Relaxed structures: InAl2PSb2

In InAl2PSb2, a fraction x of the P atoms was replaced by As. Every composition used one cell of 12 atoms with 2 of these sites, and the atoms and the lattice relaxed.

InAl2PSb2 (Cm), relaxed in HSE06 (VASP):
{"group": "Cm", "cell": {"a": 7.402, "b": 4.278, "c": 10.592, "beta": 90.04}, "sites": [["Al", "2a", 0.1667, 0.5, 0.3216], ["Al", "2a", 0.3334, 0, 0.6611], ["In", "2a", 0.4998, 0.5, 0.0206], ["P", "2a", 0, 0, 0.2622], ["Sb", "2a", 0.1668, 0.5, 0.5734], ["Sb", "2a", 0.3332, 0, 0.9111]]}

InAl2PSb2 (Cm), relaxed in PBEsol (VASP):
{"group": "Cm", "cell": {"a": 7.394, "b": 4.269, "c": 10.583, "beta": 90.01}, "sites": [["Al", "2a", 0.1667, 0.5, 0.3199], ["Al", "2a", 0.3334, 0, 0.6611], ["In", "2a", 0, 0, 0.0221], ["P", "2a", 0.5, 0.5, 0.263], ["Sb", "2a", 0.1667, 0.5, 0.5725], ["Sb", "2a", 0.3333, 0, 0.9114]]}

InAl2PSb2 (Cm), relaxed in r2SCAN (VASP):
{"group": "Cm", "cell": {"a": 7.416, "b": 4.283, "c": 10.619, "beta": 90.01}, "sites": [["Al", "2a", 0.1665, 0.5, 0.3213], ["Al", "2a", 0.3335, 0, 0.6611], ["In", "2a", 0, 0, 0.0211], ["P", "2a", 0.4999, 0.5, 0.2624], ["Sb", "2a", 0.1668, 0.5, 0.5732], ["Sb", "2a", 0.3334, 0, 0.9109]]}

In2Al4AsPSb4 (Cm), relaxed in HSE06 (VASP):
{"group": "Cm", "cell": {"a": 22.529, "b": 4.306, "c": 7.451, "beta": 109.28}, "sites": [["Al", "2a", 0.1688, 0, 0.5009], ["Al", "2a", 0.1702, 0.5, 0.0046], ["Al", "2a", 0.338, 0, 0.9976], ["Al", "2a", 0.3381, 0.5, 0.5121], ["As", "2a", 0.3688, 0, 0.3694], ["In", "2a", 0.4898, 0.5, 0.9884], ["In", "2a", 0.4926, 0, 0.4936], ["P", "2a", 0.3689, 0.5, 0.8685], ["Sb", "2a", 0.0446, 0, 0.3758], ["Sb", "2a", 0.0452, 0.5, 0.8806], ["Sb", "2a", 0.2123, 0, 0.8775], ["Sb", "2a", 0.2127, 0.5, 0.381]]}

In2Al4AsPSb4 (Cm), relaxed in PBEsol (VASP):
{"group": "Cm", "cell": {"a": 22.511, "b": 4.299, "c": 7.446, "beta": 109.31}, "sites": [["Al", "2a", 0.1687, 0, 0.5007], ["Al", "2a", 0.1703, 0.5, 0.0049], ["Al", "2a", 0.3387, 0, 0.9976], ["Al", "2a", 0.3388, 0.5, 0.5132], ["As", "2a", 0.3684, 0, 0.3687], ["In", "2a", 0.4892, 0.5, 0.9879], ["In", "2a", 0.4921, 0, 0.4935], ["P", "2a", 0.3687, 0.5, 0.8683], ["Sb", "2a", 0.0443, 0, 0.3754], ["Sb", "2a", 0.0451, 0.5, 0.8807], ["Sb", "2a", 0.2127, 0, 0.8776], ["Sb", "2a", 0.2131, 0.5, 0.3815]]}

InAl2AsSb2 (Cm), relaxed in HSE06 (VASP):
{"group": "Cm", "cell": {"a": 7.498, "b": 4.334, "c": 10.679, "beta": 90.04}, "sites": [["Al", "2a", 0.1667, 0.5, 0.3264], ["Al", "2a", 0.3333, 0, 0.661], ["As", "2a", 0.0001, 0, 0.2621], ["In", "2a", 0.4998, 0.5, 0.0146], ["Sb", "2a", 0.1668, 0.5, 0.5766], ["Sb", "2a", 0.3333, 0, 0.9094]]}

InAl2AsSb2 (Cm), relaxed in PBEsol (VASP):
{"group": "Cm", "cell": {"a": 7.495, "b": 4.328, "c": 10.668, "beta": 90.01}, "sites": [["Al", "2a", 0.1667, 0.5, 0.3253], ["Al", "2a", 0.3334, 0, 0.661], ["As", "2a", 0, 0, 0.2626], ["In", "2a", 0.4999, 0.5, 0.0153], ["Sb", "2a", 0.1667, 0.5, 0.576], ["Sb", "2a", 0.3333, 0, 0.9097]]}

InAl2AsSb2 (Cm), relaxed in r2SCAN (VASP):
{"group": "Cm", "cell": {"a": 7.512, "b": 4.338, "c": 10.702, "beta": 90.01}, "sites": [["Al", "2a", 0.1667, 0.5, 0.326], ["Al", "2a", 0.3333, 0, 0.661], ["As", "2a", 0.0001, 0, 0.2624], ["In", "2a", 0.4999, 0.5, 0.0149], ["Sb", "2a", 0.1667, 0.5, 0.5763], ["Sb", "2a", 0.3333, 0, 0.9093]]}
